Relaxed structures: PdAu2Sn4

Films of PdAu2Sn4 with (110) faces were cut to different thicknesses. Each has the bulk's composition, and bare surfaces. Indices refer to the conventional cell of the ordered crystal (C2/m). The in-plane lattice was held at the bulk's, and all atoms relaxed.

The (110) surface of PdAu2Sn4 (C2/m), 3.9 Å film, relaxed in r2SCAN:
7
Lattice="6.8925 0.0143 0 -3.3106 5.94 0 0 0 15.9438" pbc="T T F"
Sn -1.623 5.582 6.55
Sn 2.451 2.362 7.44
Au 0.352 4.143 7.797
Pd 0.003 1.482 7.972
Au 3.236 4.775 8.147
Sn 4.447 0.617 8.504
Sn -1.682 3.323 9.394

The (110) surface of PdAu2Sn4 (C2/m), 3.9 Å film, relaxed in PBEsol:
7
Lattice="6.8518 0 0 -3.3034 5.9054 0 0 0 15.9438" pbc="T T F"
Sn -1.658 5.534 6.572
Sn 2.441 2.343 7.418
Au 0.357 4.115 7.738
Pd 0 1.472 7.972
Au 3.191 4.734 8.205
Sn 4.411 0.601 8.526
Sn -1.646 3.315 9.372

The (110) surface of PdAu2Sn4 (C2/m), 7.8 Å film, relaxed in r2SCAN:
14
Lattice="6.8925 0.0143 0 -3.3106 5.94 0 0 0 19.845" pbc="T T F"
Sn -2.566 5.236 6.971
Sn 2.343 2.937 7.533
Au -0.065 4.295 7.471
Sn 4.398 0.759 7.826
Pd 0.015 1.592 8.11
Au 3.101 4.927 9.533
Sn -1.575 3.324 9.642
Sn 1.584 1.122 10.203
Au 0.49 5.474 10.312
Pd -0.006 2.854 11.735
Sn 2.503 3.702 12.019
Sn 4.559 1.523 12.312
Au 0.074 0.151 12.374
Sn -0.735 5.15 12.874

The (110) surface of PdAu2Sn4 (C2/m), 7.8 Å film, relaxed in PBEsol:
14
Lattice="6.8518 0 0 -3.3034 5.9054 0 0 0 19.845" pbc="T T F"
Sn -2.563 5.281 7.003
Au -0.102 4.301 7.514
Sn 2.311 2.991 7.581
Sn 4.365 0.783 7.836
Pd 0.002 1.639 8.168
Au 3.075 4.975 9.557
Sn -1.638 3.311 9.666
Sn 1.638 1.104 10.179
Au 0.473 5.346 10.288
Pd -0.002 2.776 11.677
Sn 2.487 3.632 12.009
Au 0.102 0.114 12.331
Sn 4.541 1.424 12.264
Sn -0.741 5.039 12.842

The (110) surface of PdAu2Sn4 (C2/m), 11.7 Å film, relaxed in PBEsol:
21
Lattice="6.8518 0 0 -3.3034 5.9054 0 0 0 23.7462" pbc="T T F"
Sn -2.569 5.405 6.705
Au -0.163 4.289 7.241
Sn 2.197 2.874 7.57
Pd -0.156 1.636 8.025
Sn 4.17 0.715 8.139
Au 3.024 4.972 9.196
Sn -1.447 3.536 9.569
Sn 1.158 1.059 10.318
Au 0.2 5.546 10.667
Sn 2.441 4.076 11.68
Pd 0 2.943 11.873
Sn 4.411 1.811 12.066
Au 6.652 0.34 13.079
Sn -1.158 4.828 13.428
Sn 1.447 2.35 14.177
Au 3.828 0.914 14.55
Sn 2.682 5.172 15.607
Pd 0.156 4.25 15.722
Sn 4.654 3.013 16.176
Au 0.163 1.597 16.505
Sn 2.569 0.481 17.042
